Relaxed structures: GeSi7

In GeSi7, one Si atom in 28 (site 2 of 5) was replaced by B, Ga or As. All runs used one cell of 32 atoms, in which the atoms and the lattice relaxed.

GeSi7 (Pmm2), relaxed in r2SCAN (our DFT code):
{"group": "Pmm2", "cell": {"a": 6.37, "b": 7.7, "c": 6.668}, "sites": [["Ge", "2e", 0.1926, 0, 0.1665], ["Si", "2e", 0.3141, 0, 0.8266], ["Si", "2f", 0.1863, 0.5, 0.1665], ["Si", "2f", 0.3134, 0.5, 0.8347], ["Si", "4i", 0.1864, 0.2515, 0.6668], ["Si", "4i", 0.3142, 0.2546, 0.336]]}

GeSi7 (Pmm2), relaxed in PBEsol (our DFT code):
{"group": "Pmm2", "cell": {"a": 6.354, "b": 7.687, "c": 6.657}, "sites": [["Ge", "2e", 0.193, 0, 0.1665], ["Si", "2e", 0.3141, 0, 0.8262], ["Si", "2f", 0.1863, 0.5, 0.1664], ["Si", "2f", 0.3134, 0.5, 0.8348], ["Si", "4i", 0.1864, 0.2517, 0.6669], ["Si", "4i", 0.3141, 0.2548, 0.3361]]}

GeSi7 (Pmm2), relaxed in optPBE-vdW (VASP):
{"group": "Pmm2", "cell": {"a": 6.422, "b": 7.764, "c": 6.723}, "sites": [["Ge", "2e", 0.1936, 0, 0.1665], ["Si", "2e", 0.3143, 0, 0.8253], ["Si", "2f", 0.1861, 0.5, 0.1664], ["Si", "2f", 0.3134, 0.5, 0.8351], ["Si", "4i", 0.1863, 0.2519, 0.6669], ["Si", "4i", 0.3144, 0.2555, 0.3365]]}

GeSi7 (Pmm2), relaxed in r2SCAN+rVV10 (our DFT code):
{"group": "Pmm2", "cell": {"a": 6.36, "b": 7.685, "c": 6.655}, "sites": [["Ge", "2e", 0.1925, 0, 0.1665], ["Si", "2e", 0.3141, 0, 0.8267], ["Si", "2f", 0.1862, 0.5, 0.1665], ["Si", "2f", 0.3134, 0.5, 0.8347], ["Si", "4i", 0.1864, 0.2515, 0.6669], ["Si", "4i", 0.3142, 0.2545, 0.3359]]}

GeSi7 (Pmm2), relaxed in HSE06 (our DFT code):
{"group": "Pmm2", "cell": {"a": 6.362, "b": 7.699, "c": 6.668}, "sites": [["Ge", "2e", 0.193, 0, 0.1665], ["Si", "2e", 0.314, 0, 0.8262], ["Si", "2f", 0.1864, 0.5, 0.1665], ["Si", "2f", 0.3133, 0.5, 0.8349], ["Si", "4i", 0.1865, 0.2517, 0.6669], ["Si", "4i", 0.3141, 0.2549, 0.3361]]}

B substituting for Si (site 2 of 5) in GeSi7 (Pmm2), 1 in 28, relaxed in r2SCAN (our DFT code):
32
Lattice="-6.3219 0 -6.5898 6.3232 0 -6.5911 6.3225 -7.6199 -0.0007" pbc="T T T"
Si 4.383 -5.637 -10.988
Si 2.027 -1.942 -10.943
Si 5.142 -5.685 -8.775
Si 7.503 -5.669 -8.845
Si -1.178 -1.925 -8.804
Si 5.142 -1.935 -8.775
Si 1.184 -5.663 -8.743
Si 1.184 -1.957 -8.743
Si 8.297 -7.599 -7.758
Si -4.348 -0.021 -7.756
Si 10.649 -7.615 -7.741
Si 4.266 -3.81 -7.651
Si 8.342 -3.81 -7.673
Si -1.996 -0.005 -7.739
Si -1.937 -3.81 -7.629
Si 1.89 -3.81 -7.431
Ge 1.224 -7.588 -5.477
Ge 5.103 -7.604 -5.483
Si -0.907 -3.81 -5.492
B 1.167 -3.81 -5.496
Si 5.169 -3.81 -5.495
Si 7.511 -3.81 -5.489
Ge 1.224 -0.032 -5.477
Ge 5.103 -0.016 -5.483
Si 1.893 -5.47 -4.509
Si 1.893 -2.15 -4.509
Si 4.26 -5.653 -4.39
Si 8.349 -5.678 -4.353
Si -1.94 -1.983 -4.397
Si 4.26 -1.967 -4.39
Si 1.18 -1.951 -2.254
Si 5.144 -5.695 -2.215

B substituting for Si (site 2 of 5) in GeSi7 (Pmm2), 1 in 28, relaxed in PBEsol (our DFT code):
32
Lattice="-6.307 0 -6.5766 6.3088 0 -6.5783 6.3079 -7.6002 -0.0008" pbc="T T T"
Si 4.377 -5.616 -10.967
Si 2.027 -1.94 -10.918
Si 5.13 -5.667 -8.756
Si 7.487 -5.652 -8.833
Si -1.174 -1.922 -8.79
Si 5.13 -1.933 -8.756
Si 1.184 -5.643 -8.724
Si 1.184 -1.957 -8.724
Si 8.276 -7.578 -7.745
Si 10.625 -7.595 -7.727
Si 8.327 -3.8 -7.659
Si -4.34 -0.022 -7.744
Si -1.991 -0.005 -7.726
Si -1.929 -3.8 -7.609
Si 4.248 -3.8 -7.636
Si 1.881 -3.8 -7.405
Ge 1.226 -7.569 -5.464
Ge 5.089 -7.582 -5.471
Si -0.893 -3.8 -5.483
B 1.163 -3.8 -5.487
Si 5.158 -3.8 -5.487
Si 7.494 -3.8 -5.48
Ge 1.226 -0.031 -5.464
Ge 5.089 -0.018 -5.471
Si 1.882 -5.447 -4.505
Si 1.882 -2.154 -4.505
Si 4.242 -5.635 -4.38
Si -1.932 -1.984 -4.389
Si 4.242 -1.965 -4.38
Si 8.334 -5.66 -4.341
Si 1.178 -1.949 -2.255
Si 5.133 -5.678 -2.213

B substituting for Si (site 2 of 5) in GeSi7 (Pmm2), 1 in 28, relaxed in optPBE-vdW (VASP):
32
Lattice="-6.3738 0 -6.6444 6.3749 0 -6.6454 6.3743 -7.6867 -0.0005" pbc="T T T"
Si 4.419 -5.679 -11.075
Si 2.046 -1.968 -11.029
Si 7.563 -5.715 -8.917
Si -1.188 -1.944 -8.877
Si 1.193 -5.711 -8.814
Si 5.183 -5.732 -8.846
Si 1.193 -1.976 -8.814
Si 5.183 -1.955 -8.846
Si 8.366 -7.665 -7.832
Si 10.735 -7.682 -7.814
Si -4.383 -0.021 -7.831
Si -2.014 -0.005 -7.813
Si -1.952 -3.843 -7.691
Si 4.301 -3.843 -7.712
Si 8.411 -3.843 -7.735
Si 1.906 -3.843 -7.491
Ge 1.241 -7.655 -5.522
Ge 5.138 -7.67 -5.528
Si -0.914 -3.843 -5.539
B 1.176 -3.843 -5.542
Si 5.213 -3.843 -5.541
Si 7.572 -3.843 -5.535
Ge 1.241 -0.032 -5.522
Ge 5.138 -0.016 -5.528
Si 1.909 -5.51 -4.542
Si 1.909 -2.177 -4.542
Si 4.293 -5.694 -4.424
Si 8.42 -5.719 -4.385
Si -1.956 -2.008 -4.43
Si 4.293 -1.993 -4.424
Si 1.188 -1.972 -2.272
Si 5.186 -5.743 -2.233

B substituting for Si (site 2 of 5) in GeSi7 (Pmm2), 1 in 28, relaxed in r2SCAN+rVV10 (our DFT code):
32
Lattice="-6.3125 0 -6.5758 6.3139 0 -6.5771 6.3132 -7.606 -0.0007" pbc="T T T"
Si 4.377 -5.626 -10.966
Si 2.025 -1.939 -10.919
Si 5.135 -5.674 -8.756
Si 7.492 -5.659 -8.827
Si -1.176 -1.921 -8.786
Si 5.135 -1.932 -8.756
Si 1.182 -5.652 -8.724
Si 1.182 -1.954 -8.724
Si 8.285 -7.585 -7.741
Si 10.633 -7.601 -7.724
Si 8.331 -3.803 -7.658
Si -4.341 -0.021 -7.74
Si -1.993 -0.005 -7.723
Si -1.935 -3.803 -7.612
Si 4.258 -3.803 -7.636
Si 1.888 -3.803 -7.414
Ge 1.222 -7.575 -5.464
Ge 5.096 -7.59 -5.471
Si -0.904 -3.803 -5.481
B 1.165 -3.803 -5.484
Si 5.162 -3.803 -5.484
Si 7.499 -3.803 -5.478
Ge 1.222 -0.031 -5.464
Ge 5.096 -0.016 -5.471
Si 1.89 -5.46 -4.5
Si 1.89 -2.146 -4.5
Si 4.252 -5.643 -4.381
Si -1.937 -1.98 -4.389
Si 4.252 -1.963 -4.381
Si 8.338 -5.667 -4.344
Si 5.137 -5.685 -2.21
Si 1.178 -1.947 -2.25

B substituting for Si (site 2 of 5) in GeSi7 (Pmm2), 1 in 28, relaxed in HSE06 (our DFT code):
32
Lattice="-6.3088 0 -6.5939 6.31 0 -6.595 6.3094 -7.6163 -0.0005" pbc="T T T"
Si 4.376 -5.631 -10.993
Si 2.023 -1.945 -10.947
Si 7.489 -5.664 -8.852
Si 5.129 -5.681 -8.779
Si -1.177 -1.925 -8.81
Si 5.129 -1.936 -8.779
Si 1.184 -5.658 -8.748
Si 1.184 -1.958 -8.748
Si 8.277 -7.595 -7.765
Si -4.341 -0.021 -7.764
Si 10.628 -7.611 -7.748
Si 4.256 -3.808 -7.655
Si 8.324 -3.808 -7.678
Si -1.991 -0.005 -7.747
Si -1.93 -3.808 -7.632
Si 1.883 -3.808 -7.433
Ge 1.226 -7.585 -5.48
Ge 5.089 -7.599 -5.487
Si -0.902 -3.808 -5.497
B 1.166 -3.808 -5.501
Si 5.157 -3.808 -5.5
Si 7.496 -3.808 -5.494
Ge 1.226 -0.031 -5.48
Ge 5.089 -0.017 -5.487
Si 1.885 -5.463 -4.511
Si 1.885 -2.154 -4.511
Si 8.332 -5.672 -4.353
Si 4.25 -5.647 -4.39
Si -1.934 -1.986 -4.398
Si 4.25 -1.969 -4.39
Si 1.179 -1.952 -2.257
Si 5.131 -5.691 -2.216

Ga substituting for Si (site 2 of 5) in GeSi7 (Pmm2), 1 in 28, relaxed in r2SCAN (our DFT code):
32
Lattice="-6.4013 0 -6.6879 6.3958 0 -6.6827 6.3985 -7.6715 0.0026" pbc="T T T"
Si 4.352 -5.71 -11.121
Si 1.994 -1.942 -11.126
Si 7.587 -5.762 -8.91
Si 1.19 -5.732 -8.924
Si 5.215 -5.745 -8.926
Si -1.183 -1.936 -8.904
Si 1.19 -1.939 -8.924
Si 5.215 -1.926 -8.926
Si 2.016 -7.656 -7.831
Si 4.384 -7.669 -7.839
Si -2.04 -3.836 -7.78
Si 2.033 -3.836 -7.813
Si 4.395 -3.836 -7.803
Si 8.387 -3.836 -7.795
Si 2.016 -0.015 -7.831
Si 4.384 -0.003 -7.839
Ge 11.575 -7.659 -5.571
Ge 1.227 -7.647 -5.573
Si -1.216 -3.836 -5.582
Ga 1.166 -3.836 -5.592
Si 5.201 -3.836 -5.577
Si 7.572 -3.836 -5.58
Ge -1.222 -0.012 -5.577
Ge 1.227 -0.025 -5.573
Si 2.041 -5.723 -4.407
Si 4.391 -5.731 -4.418
Si 8.395 -5.73 -4.438
Si -2.044 -1.961 -4.439
Si 2.041 -1.948 -4.407
Si 4.391 -1.94 -4.418
Si 5.218 -5.735 -2.216
Si 1.192 -1.909 -2.227

Ga substituting for Si (site 2 of 5) in GeSi7 (Pmm2), 1 in 28, relaxed in PBEsol (our DFT code):
32
Lattice="-6.3834 0 -6.6719 6.3789 0 -6.6677 6.3812 -7.6615 0.0021" pbc="T T T"
Si 4.339 -5.7 -11.096
Si 1.986 -1.941 -11.102
Si 7.568 -5.756 -8.889
Si 1.188 -5.723 -8.903
Si 5.202 -5.737 -8.905
Si -1.179 -1.935 -8.881
Si 1.188 -1.938 -8.903
Si 5.202 -1.924 -8.905
Si 4.373 -7.658 -7.824
Si 2.01 -7.645 -7.815
Si -2.037 -3.831 -7.763
Si 2.029 -3.831 -7.795
Si 4.386 -3.831 -7.786
Si 8.361 -3.831 -7.779
Si 2.01 -0.017 -7.815
Si 4.373 -0.003 -7.824
Ge 1.229 -7.634 -5.558
Ge 11.543 -7.648 -5.558
Si -1.213 -3.831 -5.569
Ga 1.164 -3.831 -5.58
Si 5.187 -3.831 -5.564
Si 7.552 -3.831 -5.568
Ge -1.219 -0.013 -5.563
Ge 1.229 -0.027 -5.558
Si 2.035 -5.71 -4.397
Si 4.382 -5.723 -4.408
Si 8.369 -5.721 -4.43
Si -2.04 -1.961 -4.428
Si 2.035 -1.951 -4.397
Si 4.382 -1.939 -4.408
Si 5.204 -5.726 -2.209
Si 1.19 -1.906 -2.221

Ga substituting for Si (site 2 of 5) in GeSi7 (Pmm2), 1 in 28, relaxed in optPBE-vdW (VASP):
32
Lattice="-6.4568 0 -6.7485 6.4507 0 -6.7427 6.4538 -7.7373 0.0029" pbc="T T T"
Si 4.385 -5.752 -11.217
Si 2.01 -1.965 -11.223
Si 1.2 -5.779 -9.005
Si 5.26 -5.793 -9.007
Si 7.652 -5.811 -8.988
Si -1.193 -1.956 -8.983
Si 1.2 -1.958 -9.005
Si 5.26 -1.944 -9.007
Si 2.035 -7.721 -7.91
Si 4.42 -7.734 -7.919
Si 2.053 -3.869 -7.888
Si 4.435 -3.869 -7.874
Si 8.458 -3.869 -7.863
Si 2.035 -0.017 -7.91
Si 4.42 -0.003 -7.919
Si -2.061 -3.869 -7.849
Ge 1.245 -7.71 -5.624
Ge 11.669 -7.724 -5.622
Si -1.234 -3.869 -5.633
Ga 1.173 -3.869 -5.647
Si 5.246 -3.869 -5.629
Si 7.636 -3.869 -5.631
Ge -1.239 -0.013 -5.628
Ge 1.245 -0.027 -5.624
Si 4.43 -5.774 -4.452
Si 8.467 -5.772 -4.474
Si -2.066 -1.985 -4.475
Si 4.43 -1.964 -4.452
Si 2.064 -5.767 -4.437
Si 2.064 -1.97 -4.437
Si 5.264 -5.782 -2.234
Si 1.201 -1.927 -2.245

Ga substituting for Si (site 2 of 5) in GeSi7 (Pmm2), 1 in 28, relaxed in r2SCAN+rVV10 (our DFT code):
32
Lattice="-6.3913 0 -6.6749 6.3859 0 -6.6698 6.3886 -7.6549 0.0025" pbc="T T T"
Si 4.345 -5.698 -11.1
Si 1.991 -1.937 -11.104
Si 7.575 -5.75 -8.893
Si 1.188 -5.72 -8.907
Si 5.207 -5.733 -8.909
Si -1.181 -1.932 -8.887
Si 1.188 -1.935 -8.907
Si 5.207 -1.922 -8.909
Si 4.377 -7.652 -7.824
Si 2.013 -7.639 -7.815
Si -2.038 -3.827 -7.765
Si 2.03 -3.827 -7.797
Si 4.388 -3.827 -7.788
Si 8.374 -3.827 -7.78
Si 2.013 -0.016 -7.815
Si 4.377 -0.003 -7.824
Ge 1.225 -7.629 -5.562
Ge 11.558 -7.643 -5.561
Si -1.214 -3.827 -5.572
Ga 1.164 -3.827 -5.582
Si 5.194 -3.827 -5.567
Si 7.56 -3.827 -5.57
Ge -1.219 -0.012 -5.566
Ge 1.225 -0.026 -5.562
Si 2.038 -5.71 -4.398
Si 4.384 -5.719 -4.409
Si 8.382 -5.718 -4.43
Si -2.041 -1.957 -4.43
Si 2.038 -1.945 -4.398
Si 4.384 -1.936 -4.409
Si 5.211 -5.723 -2.212
Si 1.189 -1.905 -2.223

Ga substituting for Si (site 2 of 5) in GeSi7 (Pmm2), 1 in 28, relaxed in HSE06 (our DFT code):
32
Lattice="-6.384 0 -6.6779 6.3814 0 -6.6755 6.3827 -7.6975 0.0012" pbc="T T T"
Si 4.345 -5.728 -11.112
Si 1.988 -1.954 -11.116
Si 1.192 -5.752 -8.908
Si 5.202 -5.765 -8.913
Si 7.574 -5.782 -8.897
Si -1.181 -1.943 -8.89
Si 1.192 -1.945 -8.908
Si 5.202 -1.933 -8.912
Si 2.01 -7.684 -7.826
Si 4.377 -7.695 -7.835
Si -2.032 -3.849 -7.774
Si 2.028 -3.849 -7.813
Si 4.39 -3.849 -7.798
Si 8.364 -3.849 -7.791
Si 2.01 -0.014 -7.826
Si 4.377 -0.002 -7.835
Ge 1.232 -7.679 -5.558
Ge 11.545 -7.685 -5.562
Si -1.222 -3.849 -5.57
Ga 1.169 -3.849 -5.576
Si 5.186 -3.849 -5.567
Si 7.556 -3.849 -5.57
Ge -1.22 -0.012 -5.564
Ge 1.232 -0.018 -5.558
Si 4.383 -5.75 -4.418
Si 2.035 -5.749 -4.406
Si 8.372 -5.744 -4.438
Si -2.037 -1.969 -4.436
Si 2.035 -1.948 -4.406
Si 4.383 -1.947 -4.418
Si 5.203 -5.754 -2.212
Si 1.192 -1.915 -2.221

As substituting for Si (site 2 of 5) in GeSi7 (Pmm2), 1 in 28, relaxed in r2SCAN (our DFT code):
32
Lattice="-6.3587 0 -6.6948 6.3629 0 -6.6988 6.3608 -7.7041 -0.002" pbc="T T T"
Si 4.368 -5.756 -11.13
Si 2.006 -1.962 -11.14
Si 1.184 -5.782 -8.939
Si 5.178 -5.77 -8.927
Si 7.546 -5.759 -8.916
Si -1.186 -1.935 -8.931
Si 1.184 -1.922 -8.939
Si 5.178 -1.934 -8.927
Si 8.365 -7.702 -7.868
Si 10.729 -7.703 -7.865
Si 2.013 -3.852 -7.887
Si -4.357 -0.002 -7.864
Si -1.992 -0.001 -7.861
Si -1.981 -3.852 -7.814
Si 4.381 -3.852 -7.811
Si 8.361 -3.852 -7.794
Ge 5.128 -7.702 -5.588
Ge 7.584 -7.697 -5.596
Si -1.254 -3.852 -5.573
As 1.191 -3.852 -5.585
Si 5.172 -3.852 -5.585
Si 7.551 -3.852 -5.578
Ge -5.137 -0.007 -5.592
Ge 5.128 -0.002 -5.588
Si 2.017 -5.795 -4.405
Si 4.371 -5.74 -4.445
Si 8.364 -5.743 -4.445
Si 4.371 -1.964 -4.445
Si -1.995 -1.948 -4.431
Si 2.017 -1.909 -4.405
Si 5.173 -5.769 -2.237
Si 1.183 -1.945 -2.217

As substituting for Si (site 2 of 5) in GeSi7 (Pmm2), 1 in 28, relaxed in PBEsol (our DFT code):
32
Lattice="-6.3419 0 -6.6806 6.3438 0 -6.6824 6.3429 -7.6976 -0.0009" pbc="T T T"
Si 4.357 -5.75 -11.103
Si 1.999 -1.965 -11.112
Si 1.178 -5.777 -8.916
Si 5.161 -5.764 -8.903
Si 7.523 -5.751 -8.893
Si -1.185 -1.934 -8.912
Si 1.178 -1.92 -8.916
Si 5.161 -1.934 -8.903
Si 8.339 -7.694 -7.853
Si 2.004 -3.849 -7.866
Si -4.346 -0.004 -7.851
Si 10.698 -7.696 -7.848
Si -1.975 -3.849 -7.799
Si 4.368 -3.849 -7.79
Si 8.338 -3.849 -7.775
Si -1.988 -0.001 -7.846
Ge 5.109 -7.695 -5.575
Ge 7.564 -7.686 -5.582
Si -1.251 -3.849 -5.563
As 1.188 -3.849 -5.571
Si 5.158 -3.849 -5.572
Si 7.53 -3.849 -5.564
Ge -5.121 -0.011 -5.58
Ge 5.109 -0.003 -5.575
Si 2.008 -5.791 -4.396
Si 4.358 -5.733 -4.435
Si 8.341 -5.733 -4.431
Si 4.358 -1.964 -4.435
Si -1.987 -1.947 -4.42
Si 2.008 -1.907 -4.396
Si 5.157 -5.764 -2.231
Si 1.179 -1.946 -2.211

As substituting for Si (site 2 of 5) in GeSi7 (Pmm2), 1 in 28, relaxed in optPBE-vdW (VASP):
32
Lattice="-6.4159 0 -6.7555 6.4226 0 -6.7618 6.4192 -7.768 -0.0032" pbc="T T T"
Si 4.403 -5.798 -11.229
Si 2.024 -1.984 -11.241
Si 1.195 -5.828 -9.026
Si 5.229 -5.816 -9.012
Si 7.616 -5.807 -8.996
Si -1.192 -1.954 -9.012
Si 5.229 -1.952 -9.012
Si 1.195 -1.94 -9.026
Si 2.041 -3.884 -7.974
Si -2.001 -3.884 -7.885
Si 4.427 -3.884 -7.885
Si 8.438 -3.884 -7.866
Si -4.393 0.001 -7.944
Si -2.011 -0.001 -7.943
Si 2.027 -0.001 -7.947
Si 4.409 0.001 -7.946
Ge 7.661 -7.762 -5.65
Si -1.278 -3.884 -5.624
As 1.202 -3.884 -5.637
Si 5.22 -3.884 -5.639
Si 7.619 -3.884 -5.632
Ge -5.178 -0.006 -5.644
Ge -1.249 0 -5.638
Ge 5.17 0 -5.641
Si 4.414 -5.782 -4.481
Si 8.44 -5.784 -4.486
Si -2.019 -1.97 -4.467
Si 4.414 -1.986 -4.481
Si 2.044 -5.846 -4.433
Si 2.044 -1.922 -4.433
Si 5.223 -5.814 -2.256
Si 1.194 -1.961 -2.235

As substituting for Si (site 2 of 5) in GeSi7 (Pmm2), 1 in 28, relaxed in r2SCAN+rVV10 (our DFT code):
32
Lattice="-6.3478 0 -6.6815 6.3519 0 -6.6854 6.3498 -7.6895 -0.0019" pbc="T T T"
Si 4.361 -5.746 -11.108
Si 2.002 -1.958 -11.117
Si 1.181 -5.771 -8.921
Si 5.169 -5.759 -8.909
Si 7.533 -5.747 -8.898
Si -1.184 -1.931 -8.914
Si 1.181 -1.918 -8.921
Si 5.169 -1.93 -8.909
Si 8.35 -7.687 -7.852
Si 2.009 -3.845 -7.87
Si 10.71 -7.688 -7.849
Si -1.977 -3.845 -7.799
Si 4.373 -3.845 -7.795
Si 8.348 -3.845 -7.778
Si -4.349 -0.002 -7.849
Si -1.989 -0.001 -7.845
Ge 5.12 -7.688 -5.577
Ge 7.57 -7.683 -5.585
Si -1.25 -3.845 -5.563
As 1.189 -3.845 -5.574
Si 5.163 -3.845 -5.575
Si 7.538 -3.845 -5.567
Ge -5.129 -0.007 -5.581
Ge 5.12 -0.002 -5.577
Si 2.013 -5.784 -4.397
Si 4.363 -5.729 -4.437
Si 8.35 -5.732 -4.436
Si 4.363 -1.96 -4.437
Si -1.991 -1.944 -4.422
Si 2.013 -1.906 -4.397
Si 5.164 -5.758 -2.232
Si 1.181 -1.942 -2.213

As substituting for Si (site 2 of 5) in GeSi7 (Pmm2), 1 in 28, relaxed in HSE06 (our DFT code):
32
Lattice="-6.3441 0 -6.6977 6.3433 0 -6.6969 6.3437 -7.7054 0.0004" pbc="T T T"
Si 4.358 -5.755 -11.128
Si 1.997 -1.967 -11.137
Si 1.176 -5.784 -8.938
Si 5.156 -5.769 -8.923
Si 7.522 -5.756 -8.913
Si -1.189 -1.937 -8.933
Si 1.176 -1.922 -8.938
Si 5.156 -1.937 -8.923
Si 8.338 -7.701 -7.87
Si 10.698 -7.703 -7.865
Si 1.999 -3.853 -7.881
Si -4.349 -0.005 -7.871
Si -1.989 -0.002 -7.866
Si -1.976 -3.853 -7.816
Si 4.367 -3.853 -7.805
Si 8.335 -3.853 -7.79
Ge 5.108 -7.702 -5.588
Ge 7.567 -7.695 -5.595
Si -1.249 -3.853 -5.577
As 1.187 -3.853 -5.585
Si 5.157 -3.853 -5.584
Si 7.532 -3.853 -5.575
Ge -5.121 -0.01 -5.596
Ge 5.108 -0.003 -5.588
Si 2.006 -5.792 -4.407
Si 4.36 -5.737 -4.443
Si 8.341 -5.738 -4.44
Si -1.986 -1.95 -4.431
Si 4.36 -1.969 -4.443
Si 2.006 -1.914 -4.407
Si 5.155 -5.769 -2.235
Si 1.179 -1.949 -2.216
